SrAu2ZnGa (I-4m2)

The starting structure is a calculated one from the Alexandria database (agm005021730).

r2SCAN: meta-GGA DFT (our DFT code), gave the structure
PBEsol: plane-wave DFT (our DFT code), relaxed for itself

Computing times, on virtual CPUs of a shared AMD EPYC server
Method | k-points | One run
r2SCAN (our DFT code) | 9×9×9 | 67 s on 1 CPU
r2SCAN (VASP) | 9×9×9 | not given
PBEsol (our DFT code) | 9×9×9 | 46 s on 1 CPU
r2SCAN+D3(BJ) (VASP) | 9×9×9 | not given
TM (VASP) | 9×9×9 | not given
HSE06 (our DFT code) | 7×7×7 | 83 s on 4 CPUs
HSE12s (our DFT code) | 7×7×7 | 80 s on 4 CPUs
One run is the wall time to compute the 5-atom cell from scratch, at fixed geometry with those k-points, plus any analysis of its bands, orbitals and charges, which differs between methods.

The plasma energy is the unscreened one, from the bands' slopes on the Fermi surface, which was sampled on a fine grid of its own, and not on the k-mesh. It is not the plasmon's energy, which is shifted by transitions between bands. Among metals that have been measured, Drude fits to optical data mostly come within 10% of such values for simple and noble metals. They are up to about 40% lower for transition metals and their compounds, and lower still for strongly correlated ones. The mean over directions is a root mean square, and can be far from the value in any one direction: here the values in the basal plane and along c differ by a factor of up to 1.6. Spin-orbit coupling can matter with Au: in tests on metals with 5d elements, it lowered the plasma energy by 5% typically and 17% at most. The product ρλ of resistivity and mean free path follows from the Fermi surface alone, which was sampled on a fine grid of its own, and not on the k-mesh. It assumes one mean free path λ for all electrons, and gives neither ρ nor λ by itself. The smaller it is, the less resistivity a thin film's or wire's surfaces add. As a guide to real films it is rough: among metals that have been measured, fits to resistivity against thickness match it for some, and are larger for most, at times tenfold. The mean over directions is a harmonic one, and can be far from the value in any one direction: here the values in the basal plane and along c differ by a factor of up to 2.9. Spin-orbit coupling can matter with Au: in tests on W and Pt, it raised ρλ by 10 to 25%.

Formation energy (eV/atom): r2SCAN gives −0.595, PBEsol gives −0.545
Volume per atom (Å³): r2SCAN gives 21.54, PBEsol gives 21.05
Drude plasma energy (mean over directions), in eV: r2SCAN gives 5.59, PBEsol gives 5.66
Resistivity times mean free path, ρλ (mean over directions), in 10⁻¹⁶ Ω m²: r2SCAN gives 13.0, PBEsol gives 11.9

It has no band gap in r2SCAN. It has none in HSE06 or HSE12s either.

At 0 K, local-orbital vdW-DF-cx in the program SIESTA finds no imaginary vibration at the zone centre.

The crystal is tetragonal (I-4m2). Its primitive cell in extended XYZ format, in Å:
5
Lattice="0 -4.3688 0 -4.3688 0 0 2.1844 -2.1844 -5.6429" pbc="T T T"
Zn 0 -2.184 -2.821
Ga -2.184 -4.369 -2.821
Sr 0 0 0
Au -2.184 -2.184 -1.401
Au 0 -4.369 -4.241